Relaxed structures: In2PSb

The amount of Sn in In2PSb was varied, by putting it in place of one Sb atom in cells of 28 and 16 atoms. In each cell the atoms and the lattice relaxed.

In2PSb (R-3m), relaxed in PBE (SIESTA):
{"group": "R-3m", "cell": {"a": 4.035, "c": 21.707}, "sites": [["In", "6c", 0, 0, 0.2625], ["P", "3a", 0, 0, 0], ["Sb", "3b", 0, 0, 0.5]]}

Sn substituting for Sb in In2PSb (R-3m), 14.3% Sn, relaxed in PBEsol (VASP):
{"group": "R-3", "cell": {"a": 10.394, "c": 21.406}, "sites": [["In", "6c", 0, 0, 0.2604], ["In", "18f", 0.0474, 0.8101, 0.4024], ["In", "18f", 0.0478, 0.8101, 0.9285], ["P", "3a", 0, 0, 0], ["P", "18f", 0.0473, 0.8086, 0.6682], ["Sb", "18f", 0.0538, 0.809, 0.1659], ["Sn", "3b", 0, 0, 0.5]]}

Sn substituting for Sb in In2PSb (R-3m), 14.3% Sn, relaxed in PBE (SIESTA):
{"group": "R-3", "cell": {"a": 10.649, "c": 21.87}, "sites": [["In", "6c", 0, 0, 0.2397], ["In", "18f", 0.0477, 0.2376, 0.4287], ["In", "18f", 0.0477, 0.2378, 0.902], ["P", "3b", 0, 0, 0.5], ["P", "18f", 0.0472, 0.2386, 0.1684], ["Sb", "18f", 0.0542, 0.2455, 0.6659], ["Sn", "3a", 0, 0, 0]]}

Sn substituting for Sb in In2PSb (R-3m), 25% Sn, relaxed in PBEsol (VASP):
{"group": "R-3m", "cell": {"a": 7.839, "c": 21.516}, "sites": [["In", "6c", 0, 0, 0.2624], ["In", "18h", 0.0001, 0.5001, 0.737], ["P", "3a", 0, 0, 0], ["P", "9e", 0, 0.5, 0], ["Sb", "9d", 0, 0.5, 0.5], ["Sn", "3b", 0, 0, 0.5]]}

Sn substituting for Sb in In2PSb (R-3m), 25% Sn, relaxed in PBE (SIESTA):
{"group": "R-3m", "cell": {"a": 8.035, "c": 21.975}, "sites": [["In", "6c", 0, 0, 0.2373], ["In", "18h", 0.0004, 0.5002, 0.2368], ["P", "3b", 0, 0, 0.5], ["P", "9d", 0, 0.5, 0.5], ["Sb", "9e", 0, 0.5, 0], ["Sn", "3a", 0, 0, 0]]}
